Relaxed structures: ZrSSe

One point defect at a time was put into ZrSSe: S vacancy; Se vacancy. The perfect cell has 24 atoms. Its lattice was held, and the atoms relaxed.

A neutral S vacancy in ZrSSe (Imma), 24-atom cell, relaxed in r2SCAN (VASP):
23
Lattice="-7.4622 0 0 0 -7.6542 0 0 0 10.5947" pbc="T T T"
Se -5.581 -5.765 0.054
Se -1.881 -5.765 0.054
Se -5.586 -1.813 0.083
Se -1.876 -1.813 0.083
S -3.731 -3.664 2.6
Zr -5.761 -2.176 2.722
Zr -1.701 -2.176 2.722
S 0 -0.28 2.732
S 0 -3.908 2.774
Se -5.571 -5.72 5.235
Se -1.892 -5.72 5.235
Zr 0 -7.64 5.314
Se -5.537 -1.893 5.33
Se -1.925 -1.893 5.33
Zr 0 -3.825 5.43
S -3.731 -7.454 7.838
S 0 -7.44 7.866
Zr -5.631 -5.633 7.902
Zr -1.831 -5.633 7.902
S 0 -3.88 7.95
S -3.731 -3.879 8.042
Zr -3.731 -7.594 10.212
Zr -3.731 -3.802 10.567

A neutral S vacancy in ZrSSe (Imma), 24-atom cell, relaxed in PBE (Quantum ESPRESSO):
23
Lattice="-7.4657 0 0 0 -7.6643 0 0 0 10.6147" pbc="T T T"
Se -5.593 -5.769 0.052
Se -1.873 -5.769 0.052
Se -5.595 -1.806 0.09
Se -1.871 -1.806 0.09
S -3.733 -3.678 2.604
Zr -5.766 -2.191 2.733
Zr -1.699 -2.191 2.733
S 0 -0.288 2.741
S 0 -3.931 2.783
Se -5.563 -5.73 5.24
Se -1.903 -5.73 5.24
Zr 0 -7.656 5.324
Se -5.529 -1.897 5.345
Se -1.937 -1.897 5.345
Zr 0 -3.835 5.445
S -3.733 -7.458 7.843
S 0 -7.448 7.88
Zr -5.635 -5.636 7.915
Zr -1.831 -5.636 7.915
S 0 -3.877 7.964
S -3.733 -3.877 8.055
Zr -3.733 -7.593 10.224
Zr -3.733 -3.801 10.582

A neutral Se vacancy in ZrSSe (Imma), 24-atom cell, relaxed in r2SCAN (VASP):
23
Lattice="-7.4622 0 0 0 -7.6542 0 0 0 10.5947" pbc="T T T"
Se -1.751 -5.741 0.028
Zr -3.63 -3.791 0.03
Zr -3.63 -0.036 0.03
Se -5.566 -5.741 0.225
Zr -1.862 -1.914 2.52
S -3.71 -3.684 2.57
Zr -5.575 -1.914 2.639
S -3.71 -0.143 2.57
S -7.446 -3.713 2.76
S -7.446 -0.114 2.76
Se -1.907 -5.741 5.208
Zr -0.255 -3.659 5.247
Zr -0.255 -0.168 5.247
Se -2.119 -1.914 5.314
Se -5.693 -1.914 5.365
S -7.353 -7.459 7.728
S -7.353 -4.022 7.728
S -3.744 -7.478 8.025
Zr -1.851 -5.741 7.962
S -3.744 -4.003 8.025
Zr -5.547 -5.741 8.308
Se -5.562 -1.914 10.537
Se -1.745 -1.914 10.469

A neutral Se vacancy in ZrSSe (Imma), 24-atom cell, relaxed in PBE (Quantum ESPRESSO):
23
Lattice="-7.4657 0 0 0 -7.6643 0 0 0 10.6147" pbc="T T T"
Se -1.734 -5.748 0.035
Zr -3.623 -3.795 0.035
Zr -3.623 -0.038 0.035
Se -5.566 -5.748 0.242
Zr -1.868 -1.916 2.522
S -3.717 -3.692 2.578
Zr -5.582 -1.916 2.641
S -3.717 -0.141 2.578
S -7.454 -3.72 2.762
S -7.454 -0.112 2.762
Se -1.928 -5.748 5.216
Zr -0.272 -3.661 5.248
Zr -0.272 -0.171 5.248
Se -2.149 -1.916 5.323
Se -5.703 -1.916 5.377
S -7.342 -7.465 7.727
S -7.342 -4.032 7.727
S -3.738 -7.489 8.047
Zr -1.843 -5.748 7.984
S -3.738 -4.007 8.047
Zr -5.539 -5.748 8.336
Se -1.729 -1.916 10.486
Se -5.566 -1.916 10.551
